Relaxed structures: Ga2AlAs3

The Al and Ga atoms of Ga2AlAs3 were arranged in different patterns on the sites that they share. All patterns used one cell of 12 atoms with 6 of these sites, and the atoms and the lattice relaxed.

Ga2AlAs3 (Cm), Cm order with 44% unlike pairs, relaxed in PBE (VASP):
{"group": "Cm", "cell": {"a": 21.093, "b": 4.063, "c": 7.031, "beta": 109.44}, "sites": [["Al", "2a", 0.1667, 0, 0.5005], ["Al", "2a", 0.3333, 0.5, 0.5006], ["As", "2a", 0.1252, 0, 0.1261], ["As", "2a", 0.1253, 0.5, 0.624], ["As", "2a", 0.2916, 0, 0.6239], ["As", "2a", 0.2918, 0.5, 0.1261], ["As", "2a", 0.458, 0.5, 0.6244], ["As", "2a", 0.4584, 0, 0.1249], ["Ga", "2a", 0.0001, 0, 0.9997], ["Ga", "2a", 0.0001, 0.5, 0.5003], ["Ga", "2a", 0.1666, 0.5, 0.9995], ["Ga", "2a", 0.3333, 0, 0.9999]]}

Ga2AlAs3 (Cm), Cm order with 50% unlike pairs, relaxed in PBE (VASP):
{"group": "Cm", "cell": {"a": 21.089, "b": 4.063, "c": 7.03, "beta": 109.41}, "sites": [["Al", "2a", 0.3334, 0.5, 0.4994], ["Al", "2a", 0.5, 0.5, 0.9992], ["As", "2a", 0.0414, 0.5, 0.8752], ["As", "2a", 0.0415, 0, 0.3734], ["As", "2a", 0.2083, 0, 0.8745], ["As", "2a", 0.2087, 0.5, 0.3748], ["As", "2a", 0.3747, 0, 0.3753], ["As", "2a", 0.3752, 0.5, 0.8737], ["Ga", "2a", 0, 0.5, 0.4996], ["Ga", "2a", 0.1666, 0.5, 0.9995], ["Ga", "2a", 0.1666, 0, 0.4993], ["Ga", "2a", 0.3334, 0, 0.9997]]}

Ga2AlAs3 (Cm), relaxed in PBE (VASP):
{"group": "Cm", "cell": {"a": 7.032, "b": 4.063, "c": 9.944, "beta": 90.03}, "sites": [["Al", "2a", 0.3339, 0, 0.6671], ["As", "2a", 0.0005, 0, 0.7489], ["As", "2a", 0.1671, 0.5, 0.0833], ["As", "2a", 0.3339, 0, 0.4173], ["Ga", "2a", 0.0005, 0, 0.9997], ["Ga", "2a", 0.1672, 0.5, 0.3332]]}
